Relaxed structures: Pt3Sn

In Pt3Sn, one Sn atom in 8 was replaced by Al or Sb. All runs used one cell of 32 atoms, in which the atoms and the lattice relaxed.

Pt3Sn (Pm-3m), relaxed in rev-vdW-DF2 (CP2K):
{"group": "Pm-3m", "cell": {"a": 4.067}, "sites": [["Pt", "3c", 0, 0.5, 0.5], ["Sn", "1a", 0, 0, 0]]}

Al substituting for Sn in Pt3Sn (Pm-3m), 1 in 8, relaxed in r2SCAN (our DFT code):
{"group": "Pm-3m", "cell": {"a": 8.019}, "sites": [["Al", "1a", 0, 0, 0], ["Pt", "12i", 0, 0.2455, 0.2455], ["Pt", "12j", 0.2489, 0.2489, 0.5], ["Sn", "1b", 0.5, 0.5, 0.5], ["Sn", "3c", 0, 0.5, 0.5], ["Sn", "3d", 0, 0, 0.5]]}

Al substituting for Sn in Pt3Sn (Pm-3m), 1 in 8, relaxed in PBEsol (our DFT code):
{"group": "Pm-3m", "cell": {"a": 7.982}, "sites": [["Al", "1a", 0, 0, 0], ["Pt", "12i", 0, 0.2456, 0.2456], ["Pt", "12j", 0.249, 0.249, 0.5], ["Sn", "1b", 0.5, 0.5, 0.5], ["Sn", "3c", 0, 0.5, 0.5], ["Sn", "3d", 0, 0, 0.5]]}

Al substituting for Sn in Pt3Sn (Pm-3m), 1 in 8, relaxed in r2SCAN+SOC (our DFT code):
{"group": "Pm-3m", "cell": {"a": 8.015}, "sites": [["Al", "1a", 0, 0, 0], ["Pt", "12i", 0, 0.2455, 0.2455], ["Pt", "12j", 0.2489, 0.2489, 0.5], ["Sn", "1b", 0.5, 0.5, 0.5], ["Sn", "3c", 0, 0.5, 0.5], ["Sn", "3d", 0, 0, 0.5]]}

Al substituting for Sn in Pt3Sn (Pm-3m), 1 in 8, relaxed in rev-vdW-DF2 (CP2K):
{"group": "Pm-3m", "cell": {"a": 8.096}, "sites": [["Al", "1a", 0, 0, 0], ["Pt", "12i", 0, 0.2443, 0.2443], ["Pt", "12j", 0.2487, 0.2487, 0.5], ["Sn", "1b", 0.5, 0.5, 0.5], ["Sn", "3c", 0, 0.5, 0.5], ["Sn", "3d", 0, 0, 0.5]]}

Sb substituting for Sn in Pt3Sn (Pm-3m), 1 in 8, relaxed in r2SCAN (our DFT code):
{"group": "Pm-3m", "cell": {"a": 8.056}, "sites": [["Pt", "12i", 0, 0.2504, 0.2504], ["Pt", "12j", 0.25, 0.25, 0.5], ["Sb", "1a", 0, 0, 0], ["Sn", "1b", 0.5, 0.5, 0.5], ["Sn", "3c", 0, 0.5, 0.5], ["Sn", "3d", 0, 0, 0.5]]}

Sb substituting for Sn in Pt3Sn (Pm-3m), 1 in 8, relaxed in PBEsol (our DFT code):
{"group": "Pm-3m", "cell": {"a": 8.017}, "sites": [["Pt", "12i", 0, 0.2503, 0.2503], ["Pt", "12j", 0.25, 0.25, 0.5], ["Sb", "1a", 0, 0, 0], ["Sn", "1b", 0.5, 0.5, 0.5], ["Sn", "3c", 0, 0.5, 0.5], ["Sn", "3d", 0, 0, 0.5]]}

Sb substituting for Sn in Pt3Sn (Pm-3m), 1 in 8, relaxed in r2SCAN+SOC (our DFT code):
{"group": "Pm-3m", "cell": {"a": 8.053}, "sites": [["Pt", "12i", 0, 0.2505, 0.2505], ["Pt", "12j", 0.25, 0.25, 0.5], ["Sb", "1a", 0, 0, 0], ["Sn", "1b", 0.5, 0.5, 0.5], ["Sn", "3c", 0, 0.5, 0.5], ["Sn", "3d", 0, 0, 0.5]]}

Sb substituting for Sn in Pt3Sn (Pm-3m), 1 in 8, relaxed in rev-vdW-DF2 (CP2K):
{"group": "Pm-3m", "cell": {"a": 8.138}, "sites": [["Pt", "12i", 0, 0.2505, 0.2505], ["Pt", "12j", 0.25, 0.25, 0.5], ["Sb", "1a", 0, 0, 0], ["Sn", "1b", 0.5, 0.5, 0.5], ["Sn", "3c", 0, 0.5, 0.5], ["Sn", "3d", 0, 0, 0.5]]}
